CuAgHgSnTe4 (I-4)

CuAgHgSnTe4 was modelled from Cu2HgSnTe4 (I-42m) by replacing 50% of the Cu by Ag in an ordered pattern.

Method
VASP relaxed the cell in r2SCAN, with PBE PAW potentials (Cu, Ag, Sn_d, Te, Hg), a 500 eV cutoff, Gaussian smearing of 0.02 eV. That geometry also served for the hybrid HSE06 (VASP). A copy was also relaxed with PBEsol (Quantum ESPRESSO) and the machine-learned potential SevenNet-0.

Computing times, on virtual CPUs of a shared Intel Xeon server
Method | k-points | One run
r2SCAN (VASP) | 5×5×5 | not given
r2SCAN (GPAW) | 5×5×5 | 3.8 min on 8 CPUs
PBEsol (Quantum ESPRESSO) | 5×5×5 | not given
HSE06 (VASP) | 3×3×3 | not given
r2SCAN0 (VASP) | 3×3×3 | not given
SevenNet-0 | n/a | under 1 s on 1 CPU
One run is the wall time to compute the 8-atom cell from scratch, at fixed geometry with those k-points, plus any analysis of its bands, orbitals and charges, which differs between methods.

Spin-orbit coupling is left out of the properties listed below, though the crystal holds Hg and Te.

Properties
Property | Method and value
Band gap (eV) | r2SCAN gives 0.00, HSE06 gives 0.27, PBEsol gives 0.00
Formation energy (eV/atom) | r2SCAN gives −0.191, PBEsol gives −0.091, SevenNet-0 gives −0.188
Volume per atom (Å³) | r2SCAN gives 32.04, PBEsol gives 31.25, SevenNet-0 gives 32.98
Bulk modulus (GPa) | SevenNet-0 gives 40

It has no band gap in r2SCAN. r2SCAN0 typically makes a semiconductor's gap 0.7 eV too wide. The hybrid r2SCAN0 in the program VASP disagrees on the band gap, giving 0.98 eV.

Stability
At 0 K, SevenNet-0 finds no imaginary vibration in a supercell of 64 atoms.

Structure
{"space_group": "I-4 (No. 82)", "abc_angstrom": [6.403, 6.403, 12.503], "angles": [90, 90, 90], "sites": [["Ag", "2c", 0, 0.5, 0.25], ["Cu", "2d", 0.5, 0, 0.25], ["Sn", "2b", 0, 0, 0.5], ["Te", "8g", 0.2676, 0.2405, 0.1365], ["Hg", "2a", 0, 0, 0]]}

Cu has 4 Te at 2.57 Å; Ag has 4 Te at 2.78 Å; Sn has 4 Te at 2.81 Å.